BaPdSnSi2 (I4mm)

This crystal was built from BaPdGeSi2 (I4mm) by replacing Ge by Sn.

We optimised the atoms and lattice with plane-wave r2SCAN in our DFT code, keeping the symmetry. For comparison we relaxed it with the hybrid HSE06 (our DFT code).

Computing times, on virtual CPUs of a shared AMD EPYC server
Method | k-points | One run
r2SCAN (our DFT code) | 9×9×9 | 60 s on 1 CPU
LAK (VASP) | 9×9×9 | not given
mBEEF (VASP) | 9×9×9 | not given
HSE06 (our DFT code) | 7×7×7 | 54 s on 4 CPUs
One run is the wall time to compute the 5-atom cell from scratch, at fixed geometry with those k-points, plus any analysis of its bands, orbitals and charges, which differs between methods.

The plasma energy is the unscreened one, from the bands' slopes on the Fermi surface, which was sampled on a fine grid of its own, and not on the k-mesh. It is not the plasmon's energy, which is shifted by transitions between bands. Among metals that have been measured, Drude fits to optical data mostly come within 10% of such values for simple and noble metals. They are up to about 40% lower for transition metals and their compounds, and lower still for strongly correlated ones. The mean over directions is a root mean square. The resistivity is only the part that phonons cause in a perfect, ordered crystal, by the Boltzmann equation with harmonic phonons and no thermal expansion. In tests, half of 74 compounds measured 1.1 to 2 times r2SCAN's value, or 1.2 to 2.1 times PBEsol's, in part from their defects. A quarter measured more, carbides often several times as much, and a few about a third less than was computed. The mean over directions is the inverse of the mean conductivity, and is near a polycrystal's value. HSE06 tends to make a metal's bands too wide and its moments too large, so a GGA is often nearer to measurement.

The crystal is tetragonal (I4mm). Its primitive cell in extended XYZ format, in Å:
5
Lattice="-4.6149 0 0 0 4.6149 0 2.3074 -2.3074 -5.2876" pbc="T T T"
Si -2.307 0 -2.603
Si 0 2.307 -2.603
Sn 0 0 -4.168
Pd -2.307 2.307 -1.689
Ba 0 0 -0.021

Method | Formation energy (eV/atom) | Volume per atom (Å³) | Resistivity from phonons at 300 K (mean over directions), in μΩ cm | Drude plasma energy (mean over directions), in eV
r2SCAN | −0.503 | 22.52 | 19.7 | 5.11
HSE06 | −0.528 | 22.28 | n/a | n/a

It has no band gap in r2SCAN. It has none in HSE06 either. LAK in the program VASP disagrees on the formation energy, giving −0.318 eV/atom.

At 0 K, r2SCAN finds no imaginary vibration in a supercell of 135 atoms.